Monoclinic La2Mn3Si2 from first principles

The starting structure is that of La2Ni3Si2 (P21/c), with Ni replaced by Mn.

Method
VASP relaxed the atoms and the lattice in PBE, with PBE PAW potentials (Si, Mn_pv, La), a 520 eV cutoff, Gaussian smearing of 0.1 eV and 4×5×2 k-points along the computed cell's own vectors. The spins are collinear and spin–orbit coupling is left out, so no moment has an orbital part. An atom's moment is the part within a sphere round it, so the atoms' moments needn't add up to the cell's. In a test, such moments on V to Ni lay typically 0.2 to 0.4 μB from measured ordered moments. In a test, a search of spin orders like the one below ended with antiparallel spins for three in four known antiferromagnets, and with parallel ones for seven in eight ferromagnets.

Computing times, on virtual CPUs of a shared server
Method | k-points | Work | Runs | Total CPU time
PBE (VASP) | 4×5×2 | 1 cell of 28 atoms, relaxed | 6 | 62 h
A total includes any relaxation, mostly from another method's geometry, and further runs for band edges, spin states, other properties or references, whose cells and meshes can differ.

The PBE formation energy is against the pure elements, each relaxed by the same method, and has no fitted corrections. In a test on known compounds, such values lay typically 0.05 eV per atom from measured enthalpies, and over 0.18 in one case of ten. It doesn't show whether the crystal is stable against other compounds.

Results
Property | Method and value
Net spin moment of the 28-atom cell | PBE gives 10.90 μB
Formation energy | PBE gives −0.268 eV/atom
Volume | PBE gives 20.27 Å³ per atom

In PBE the state given has antiparallel spins that don't cancel, and no gap or one of under 0.1 eV. Its spins started with sizes of 4 μB on Mn. The crystal was first relaxed from a start with parallel spins, and two other patterns of signs were then tried at that geometry. The first state is the one given. The nearest other had antiparallel spins that cancel, and lay 12 meV per atom of Mn above it. An order that wasn't tried may lie lower. The relaxation kept the symmetry of the atoms and their starting spins. Any distortions of under 0.02 Å were then averaged out.

Structure
The crystal is monoclinic, P21/c (No. 14), with a = 7.487 Å, b = 5.880 Å, c = 12.892 Å, β = 91.3°. These and the sites are of the conventional cell, and the computed one has 28 atoms.

Element | Site | Position | Spin moment in PBE (μB)
Si | 4e | 0.0509, 0.8396, 0.1325 | −0.03
Si | 4e | 0.6134, 0.3239, 0.1085 | −0.01
Mn | 4e | 0.8478, 0.0896, 0.0375 | 2.25
Mn | 4e | 0.1463, 0.6360, 0.2863 | −2.18
Mn | 4e | 0.1425, 0.0312, 0.3002 | 2.79
La | 4e | 0.5163, 0.3305, 0.3549 | −0.03
La | 4e | 0.1945, 0.3518, 0.0702 | −0.08